Relaxed structures: Si2GeSn

A uniaxial stress strained Si2GeSn along [11-20]. Positive strain is tensile. The atoms and the rest of the lattice relaxed, so that the only stress is the imposed one.

Si2GeSn (P3m1), +0.75% uniaxial strain along [11-20], relaxed in PBE (GPAW):
{"group": "Cm", "cell": {"a": 7.116, "b": 4.147, "c": 6.794, "beta": 90.02}, "sites": [["Ge", "2a", 0.167, 0.5, 0.0628], ["Si", "2a", 0.1673, 0.5, 0.4227], ["Si", "2a", 0.3329, 0, 0.9507], ["Sn", "2a", 0.3329, 0, 0.5638]]}

Si2GeSn (P3m1), +1.5% uniaxial strain along [11-20], relaxed in PBE (GPAW):
{"group": "Cm", "cell": {"a": 7.103, "b": 4.178, "c": 6.788, "beta": 90.03}, "sites": [["Ge", "2a", 0.1672, 0.5, 0.0626], ["Si", "2a", 0.1679, 0.5, 0.4231], ["Si", "2a", 0.3325, 0, 0.9509], ["Sn", "2a", 0.3324, 0, 0.5634]]}

Si2GeSn (P3m1), +2.25% uniaxial strain along [11-20], relaxed in PBE (GPAW):
{"group": "Cm", "cell": {"a": 7.089, "b": 4.209, "c": 6.782, "beta": 90.06}, "sites": [["Ge", "2a", 0.1676, 0.5, 0.0624], ["Si", "2a", 0.1685, 0.5, 0.4233], ["Si", "2a", 0.3321, 0, 0.9511], ["Sn", "2a", 0.3318, 0, 0.5631]]}

Si2GeSn (P3m1), +2.25% uniaxial strain along [11-20], other dimensions held, relaxed in PBE (GPAW):
{"group": "Cm", "cell": {"a": 7.13, "b": 4.209, "c": 6.8, "beta": 90.0}, "sites": [["Ge", "2a", 0.1673, 0.5, 0.9374], ["Si", "2a", 0.1681, 0.5, 0.5765], ["Si", "2a", 0.3324, 0, 0.049], ["Sn", "2a", 0.3321, 0, 0.4371]]}
